Crystal record: Rb2TeCl2Br4 (I4/m)

The starting structure is a calculated one, made by putting other elements into a structure from the Materials Project or the Crystallography Open Database and relaxing it with the learned potential PET-OMat.

The geometry is from PBEsol (our DFT code, 420 eV cutoff) under symmetry constraints. Single-point runs followed with the hybrid HSE06 (our DFT code). Values from the machine-learned potential PET-OMat-S+D3(BJ) follow a separate relaxation.

Computing times, on virtual CPUs of a shared AMD EPYC server
Method | k-points | One run
PBEsol (our DFT code) | 5×5×5 | 31 s on 1 CPU
r2SCAN (our DFT code) | 5×5×5 | 29 s on 1 CPU
DD-r2SCANH (our DFT code) | 3×3×3 | 58 s on 2 CPUs
HSE06 (our DFT code) | 2×2×2 | 32 s on 1 CPU
HSE06+BSE (VASP) | 5×5×5 | not given
PET-OMat-S+D3(BJ) | n/a | under 1 s on 1 CPU
One run is the wall time to compute the 9-atom cell from scratch, at fixed geometry with those k-points, plus any analysis of its bands, orbitals and charges, which differs between methods. One run of DD-r2SCANH (our DFT code) leaves out the run for its permittivity. Semilocal runs correct the energies, forces and stresses of HSE06 (our DFT code) for a coarse k-mesh, and a single run's time leaves them out. The time of a method with +BSE in its name includes its semilocal bands and screening, but not the run whose gap it borrows.

Spin-orbit coupling is left out of the properties listed below, though the crystal holds Te. The formation energy's elemental references include the Br2 molecule. The HSE06 k-mesh is coarse, which can put its gap about 0.05 eV off.

Property | Method and value
Band gap (eV) | PBEsol gives 1.94, HSE06 gives 2.60
Formation energy (eV/atom) | PBEsol gives −1.248, PET-OMat-S+D3(BJ) gives −1.426
Volume per atom (Å³) | PBEsol gives 32.79, PET-OMat-S+D3(BJ) gives 33.35
Harmonic-mean electron mass (m_e) | PBEsol gives 0.426, HSE06 gives 0.432

In PBEsol the gap is indirect; the valence edge is mainly Br p; the conduction edge is mainly Te p and Br p. The hybrid DD-r2SCANH in our DFT code disagrees on the band gap, giving 3.44 eV. Local-orbital LDA in the program SIESTA disagrees on the volume per atom, giving 30.37 Å³. Excitons were added by the Bethe-Salpeter equation (HSE06+BSE, in VASP), on r2SCAN bands moved rigidly to the gap of HSE06. In tests, such excitons' binding energies lay 10 to 90% above those of published calculations. The ions are held still. In a polar crystal their screening weakens the real binding, at times severalfold if it is well under 1 eV. HSE06's gap is often 1 to 3 eV too narrow in a wide-gap crystal, and about 1 eV in a thin film, which puts the excitons too low by as much, and an index up to 15% too high. In HSE06+BSE, the lowest direct exciton's binding energy is 0.51 eV and the lowest bright exciton's energy is 2.45 eV. The binding energy counts from the smallest direct gap, and that exciton is bright.

At 0 K, PBEsol finds it unstable, with imaginary vibration at the zone centre (down to 26i cm⁻¹). LDA in the program GPAW relaxes the crystal into a higher symmetry, or very nearly so.

The crystal is tetragonal (I4/m). Its primitive cell in fractional coordinates:
a, b, c = 7.456, 7.456, 7.456 Å; α, β, γ = 119.55°, 119.55°, 90.79°
Cl 0.2426 0.2426 0
Cl 0.7574 0.7574 0
Br 0.2651 0.2435 0.5086
Br 0.7349 0.7565 0.4914
Br 0.2435 0.7349 0.9783
Br 0.7565 0.2651 0.0217
Rb 0.75 0.25 0.5
Rb 0.25 0.75 0.5
Te 0 0 0